Relaxed structures: GeO

Sheets with different numbers of (010) layers were taken from layered GeO, stacked as in the bulk. Each sheet stands free in vacuum, and its atoms and in-plane lattice relaxed.

GeO (Imm2), relaxed in r2SCAN+rVV10:
{"group": "Imm2", "cell": {"a": 2.956, "b": 12.971, "c": 4.137}, "sites": [["Ge", "4d", 0, 0.3394, 0.9812], ["O", "4d", 0, 0.2113, 0.7372]]}

GeO (Imm2), relaxed in rVV10:
{"group": "Imm2", "cell": {"a": 3.062, "b": 12.573, "c": 4.124}, "sites": [["Ge", "4d", 0, 0.3441, 0.0251], ["O", "4d", 0, 0.2047, 0.2565]]}

A sheet of GeO (Imm2), 1 layer, relaxed in r2SCAN+rVV10:
4
Lattice="2.9564 0 0 0 4.1905 0 0 0 15.3661" pbc="T T F"
Ge 0 4.126 6.528
O 1.478 0.98 7.206
O 0 3.075 8.16
Ge 1.478 2.031 8.838

A sheet of GeO (Imm2), 1 layer, relaxed in rVV10:
4
Lattice="3.0566 0 0 0 4.2425 0 0 0 15.3661" pbc="T T F"
Ge 0 4.164 6.51
O 1.528 1.005 7.161
O 0 3.126 8.205
Ge 1.528 2.043 8.856

A sheet of GeO (Imm2), 2 layers, relaxed in r2SCAN+rVV10:
8
Lattice="2.9564 0 0 0 4.1664 0 0 0 21.6523" pbc="T T F"
Ge 0 4.096 6.411
O 1.478 0.98 7.08
O 0 3.064 8.057
Ge 1.478 2.012 8.726
Ge 1.478 2.012 12.926
O 0 3.064 13.595
O 1.478 0.98 14.572
Ge 0 4.096 15.241

A sheet of GeO (Imm2), 2 layers, relaxed in rVV10:
8
Lattice="3.0591 0 0 0 4.1835 0 0 0 21.6523" pbc="T T F"
Ge 0 4.093 6.49
O 1.53 1.003 7.124
O 0 3.098 8.215
Ge 1.53 2.001 8.847
Ge 1.53 2.001 12.805
O 0 3.098 13.437
O 1.53 1.003 14.528
Ge 0 4.093 15.162

A sheet of GeO (Imm2), 4 layers, relaxed in r2SCAN+rVV10:
16
Lattice="2.9562 0 0 0 4.151 0 0 0 34.2247" pbc="T T F"
Ge 0 4.075 6.221
O 1.478 0.976 6.886
O 0 3.053 7.873
Ge 1.478 1.998 8.539
Ge 1.478 2.003 12.716
O 0 3.061 13.377
O 1.478 0.985 14.373
Ge 0 4.079 15.033
Ge 0 4.079 19.192
O 1.478 0.985 19.852
O 0 3.061 20.848
Ge 1.478 2.003 21.509
Ge 1.478 1.998 25.686
O 0 3.053 26.351
O 1.478 0.976 27.338
Ge 0 4.075 28.004

A sheet of GeO (Imm2), 4 layers, relaxed in rVV10:
16
Lattice="3.0607 0 0 0 4.1536 0 0 0 34.2247" pbc="T T F"
Ge 0 4.062 6.486
O 1.53 1.005 7.115
O 0 3.085 8.222
Ge 1.53 1.985 8.849
Ge 1.53 1.974 12.788
O 0 3.079 13.407
O 1.53 1.002 14.53
Ge 0 4.051 15.149
Ge 0 4.051 19.076
O 1.53 1.002 19.694
O 0 3.079 20.818
Ge 1.53 1.974 21.436
Ge 1.53 1.985 25.376
O 0 3.085 26.003
O 1.53 1.005 27.11
Ge 0 4.062 27.738
